Computed properties of BaCaZn (P4/nmm)

The starting structure is a calculated one from the Open Quantum Materials Database.

The DFT code relaxed the cell in r2SCAN, with the DFT code's soft PAW datasets, plane waves to 500 eV, Gaussian smearing of 0.1 eV. A copy was also relaxed with the hybrid HSE06.

Computing times, on virtual CPUs of a shared Intel Xeon server
Method | k-points | One run
r2SCAN | 9×9×3 | 69 s on 1 CPU
r2SCAN+SOC | 9×9×3 | 2.2 min on 2 CPUs
HSE06 | 7×7×3 | 80 s on 4 CPUs
HSEsol+SOC | 7×7×3 | 6.1 min on 16 CPUs
One run is the wall time to compute the 6-atom cell from scratch, at fixed geometry with those k-points, plus any analysis of its bands, orbitals and charges, which differs between methods.

The plasma energy is the unscreened one, from the bands' slopes on the Fermi surface, which was sampled on a fine grid of its own, and not on the k-mesh. It is not the plasmon's energy, which is shifted by transitions between bands. Among metals that have been measured, Drude fits to optical data mostly come within 10% of such values for simple and noble metals. They are up to about 40% lower for transition metals and their compounds, and lower still for strongly correlated ones. The mean over directions is a root mean square. The resistivity is only the part that phonons cause in a perfect, ordered crystal, by the Boltzmann equation with harmonic phonons and no thermal expansion. In tests, half of 74 compounds measured 1.1 to 2 times r2SCAN's value, or 1.2 to 2.1 times PBEsol's, in part from their defects. A quarter measured more, carbides often several times as much, and a few about a third less than was computed. The mean over directions is the inverse of the mean conductivity, and is near a polycrystal's value. HSE06 tends to make a metal's bands too wide and its moments too large, so a GGA is often nearer to measurement.

Property | r2SCAN | HSE06
Formation energy (eV/atom) | −0.137 | −0.104
Volume per atom (Å³) | 36.29 | 37.67
Resistivity from phonons at 300 K (mean over directions), in μΩ cm | 52.7 | n/a
Drude plasma energy (mean over directions), in eV | 3.32 | n/a

It has no band gap in r2SCAN. It has none in HSE06 or HSEsol+SOC either.

At 0 K, r2SCAN finds no imaginary vibration in a supercell of 108 atoms.

The crystal is tetragonal (P4/nmm). Its primitive cell in extended XYZ format, in Å:
6
Lattice="3.9168 0 0 0 3.9168 0 0 0 14.1917" pbc="T T T"
Ca 1.958 0 5.678
Ca 0 1.958 8.514
Zn 1.958 0 10.08
Zn 0 1.958 4.111
Ba 1.958 0 1.986
Ba 0 1.958 12.206